Computed properties of ZrTa3Nb4N8 (P3m1)

The starting structure is that of NbN (P6_3/mmc), with 3/8 of the Nb replaced by Ta and 1/8 of the Nb replaced by Zr in one ordered arrangement.

VASP relaxed the cell in PBE, with PBE PAW potentials (N, Zr_sv, Nb_sv, Ta_pv), a 520 eV cutoff, Gaussian smearing of 0.1 eV. A copy was also relaxed with the machine-learned potential PET-OMAD-S.

Computing times, on virtual CPUs of a shared server
Method | k-points | One run
PBE (VASP) | 13×13×2 | not given
r2SCAN (GPAW) | 13×13×2 | 15 min on 8 CPUs
PET-OMAD-S | n/a | under 1 s on 1 CPU
One run is the wall time to compute the 16-atom cell from scratch, at fixed geometry with those k-points, plus any analysis of its bands, orbitals and charges, which differs between methods.

The density of states is a broadened average over interpolated bands, and can be 20% or more from the value at the Fermi level itself.

Formation energy (eV/atom): PBE gives −1.178, PET-OMAD-S gives −1.392
Volume per atom (Å³): PBE gives 10.88, PET-OMAD-S gives 10.59
Bulk modulus (GPa): PET-OMAD-S gives 292
Density of states within 0.4 eV of E_F (states/eV per atom): PBE gives 0.24

It has no band gap in PBE, and the states at the Fermi level are mainly Nb d and Ta d.

At 0 K, PET-OMAD-S finds no imaginary vibration in a supercell of 64 atoms.

The crystal is trigonal (P3m1). Its primitive cell in extended XYZ format, in Å:
16
Lattice="-1.4992 -2.5967 0 2.9984 0 0 0 0 22.3583" pbc="T T T"
N 1.499 -0.866 2.806
N 1.499 -0.866 0
N 1.499 -0.866 8.371
N 1.499 -0.866 5.588
N 1.499 -0.866 13.895
N 1.499 -0.866 11.16
N 1.499 -0.866 19.589
N 1.499 -0.866 16.845
Zr 0 0 15.367
Nb 0 -1.731 1.4
Nb 0 0 9.781
Nb 0 -1.731 12.564
Nb 0 -1.731 18.172
Ta 0 0 4.187
Ta 0 -1.731 6.992
Ta 0 0 20.97